Orthorhombic Na2GaI3 from first principles

The starting structure is a calculated one from the Alexandria database (agm005652205).

How was it computed?
Structure relaxed by r2SCAN in our DFT code. Also run on that structure: the hybrid HSE06 (VASP). Relaxed separately: PBEsol (our DFT code) and the machine-learned potential PET-MAD-S 1.6.

Computing times, on virtual CPUs of a shared AMD EPYC server
Method | k-points | One run
r2SCAN (our DFT code) | 6×6×6 | 48 s on 1 CPU
PBEsol (our DFT code) | 6×6×6 | 30 s on 1 CPU
SCAN (GPAW) | 6×6×6 | not given
TASK (GPAW) | 6×6×6 | not given
PBEsol0 (VASP) | 3×3×3 | not given
HSE06 (VASP) | 3×3×3 | not given
PET-MAD-S 1.6 | n/a | under 1 s on 1 CPU
One run is the wall time to compute the 6-atom cell from scratch, at fixed geometry with those k-points, plus any analysis of its bands, orbitals and charges, which differs between methods.

Spin-orbit coupling is left out of the properties listed below, though the crystal holds I. The formation energy's elemental references include the I2 molecule.

Where are the atoms?
The crystal is orthorhombic (Immm). Its primitive cell in extended XYZ format, in Å:
6
Lattice="-4.6028 0 0 0 6.519 0 2.3014 -3.2595 -6.9322" pbc="T T T"
Na -2.301 3.26 -2.295
Na 0 0 -4.637
Ga 0 0 0
I 0 3.26 0
I 0 3.26 -4.558
I -2.301 0 -2.375

Na has 6 I at 3.23 to 3.26 Å; Ga has 6 I at 3.26 to 3.31 Å.

What is known of its stability?
At 0 K, r2SCAN finds no imaginary vibration at the zone centre.

What does the calculation predict?
Property | r2SCAN | HSE06 | PBEsol | PET-MAD-S 1.6
Band gap (eV) | 2.88 | 3.25 | 2.35 | n/a
Formation energy (eV/atom) | −1.199 | n/a | −1.088 | −1.188
Volume per atom (Å³) | 34.67 | n/a | 33.18 | 34.06
Mean static permittivity | 17.7 | n/a | 13.5 | n/a
Bulk modulus (GPa) | n/a | n/a | 18 | 17
Harmonic-mean hole mass (m_e) | 0.60 | n/a | 0.55 | n/a
Mean electronic permittivity | 4.38 | n/a | 4.96 | n/a
Shear modulus (GPa) | n/a | n/a | 9 | 8
Debye temperature from elasticity (K) | n/a | n/a | 152 | 148

In r2SCAN the gap is indirect; the valence edge is mainly I p and Ga s; the conduction edge is mainly Ga p.